Relaxed structures: TaV3Ir2Co4

The V and Ta atoms of TaV3Ir2Co4 were arranged in different patterns on the sites that they share. All patterns used one cell of 20 atoms with 8 of these sites, and the atoms and the lattice relaxed.

TaV3Ir2Co4 (Pmn21), relaxed in PBEsol (VASP):
{"group": "Pmn2_1", "cell": {"a": 5.813, "b": 6.508, "c": 6.52}, "sites": [["Co", "4b", 0.2054, 0.8841, 0.3644], ["Co", "4b", 0.2139, 0.6347, 0.6156], ["Ir", "4b", 0.2494, 0.7497, 0.9925], ["Ta", "2a", 0, 0.4041, 0.8308], ["V", "2a", 0, 0.0885, 0.1443], ["V", "2a", 0, 0.5427, 0.2889], ["V", "2a", 0, 0.9536, 0.6987]]}

TaV3Ir2Co4 (Cmmm), relaxed in PBEsol (VASP):
{"group": "Cmmm", "cell": {"a": 9.131, "b": 9.299, "c": 5.808}, "sites": [["Co", "8n", 0, 0.1219, 0.2821], ["Co", "8o", 0.1287, 0.5, 0.2039], ["Ir", "8m", 0.25, 0.25, 0.2456], ["Ta", "4j", 0, 0.3414, 0.5], ["V", "4g", 0.1565, 0, 0], ["V", "4h", 0.2022, 0, 0.5], ["V", "4i", 0, 0.2937, 0]]}

TaV3Ir2Co4 (Pmc21), relaxed in PBEsol (VASP):
{"group": "Pmc2_1", "cell": {"a": 5.686, "b": 6.6, "c": 6.573}, "sites": [["Co", "4c", 0.2226, 0.3674, 0.1171], ["Co", "4c", 0.256, 0.1151, 0.8651], ["Ir", "4c", 0.2454, 0.2507, 0.4931], ["Ta", "2b", 0.5, 0.436, 0.8172], ["V", "2a", 0, 0.0598, 0.1615], ["V", "2a", 0, 0.4088, 0.8087], ["V", "2b", 0.5, 0.0884, 0.1695]]}
